Trigonal GdNi4Ga2Al from first principles

GdNi4Ga2Al was built from YNi4Ga2Al (R-3m) by replacing Y by Gd.

We optimised the atoms and lattice with plane-wave PBEsol in our DFT code, keeping the symmetry. For comparison we relaxed it with the hybrid HSE06 (our DFT code) and the machine-learned potential SevenNet-0.

Computing times, on virtual CPUs of a shared AMD EPYC server
Method | k-points | One run
PBEsol (our DFT code) | 10×10×10 | 2.1 min on 1 CPU
r2SCAN (VASP) | 10×10×10 | not given
MS-PBEl (VASP) | 10×10×10 | not given
HISS (our DFT code) | 8×8×8 | 62 s on 16 CPUs
HSE06 (our DFT code) | 8×8×8 | 69 s on 16 CPUs
SevenNet-0 | n/a | under 1 s on 1 CPU
One run is the wall time to compute the 8-atom cell from scratch, at fixed geometry with those k-points, plus any analysis of its bands, orbitals and charges, which differs between methods.

PBEsol: Without U the 4f levels lie too near the Fermi level. HSE06: An open 4f shell can settle in one of several states, which need not be the lowest. HSE06 tends to make a metal's bands too wide and its moments too large, so a GGA is often nearer to measurement. The density of states is a broadened average over interpolated bands, and can be 20% or more from the value at the Fermi level itself. Bulk GdNi4Ga2Al was computed with parallel spins. At its relaxed geometry under PBEsol, the lower of two antiparallel starts ends within 15 meV per magnetic atom, so the true order is left open.

The crystal is trigonal (R-3m). Its primitive cell in POSCAR format:
GdNi4Ga2Al
1.0
-4.0174 0 0
2.0087 -3.4792 0
2.0087 1.1597 8.0677
Al Ni Ga Gd
1 4 2 1
Direct
0 0.5 0.5
0.2663 0.1332 0.3995
0.7337 0.8668 0.6005
0.809 0.4045 0.2135
0.191 0.5955 0.7865
0.4821 0.2411 0.7232
0.5179 0.7589 0.2768
0 0 0

Property | Method and value
Formation energy (eV/atom) | PBEsol gives −0.517, HSE06 gives −0.528, SevenNet-0 gives −0.521
Spin moment per atom (μB) | PBEsol gives 0.89, HSE06 gives 0.89
Volume per atom (Å³) | PBEsol gives 14.10, HSE06 gives 14.49, SevenNet-0 gives 14.63
Bulk modulus (GPa) | SevenNet-0 gives 108
Density of states at E_F (states/eV per atom) | PBEsol gives 0.55, HSE06 gives 0.34
Highest phonon at Γ (cm⁻¹) | PBEsol gives 396, SevenNet-0 gives 356

It has no band gap in PBEsol. It has none in HISS or HSE06 either.

At 0 K, PBEsol finds no imaginary vibration at the zone centre.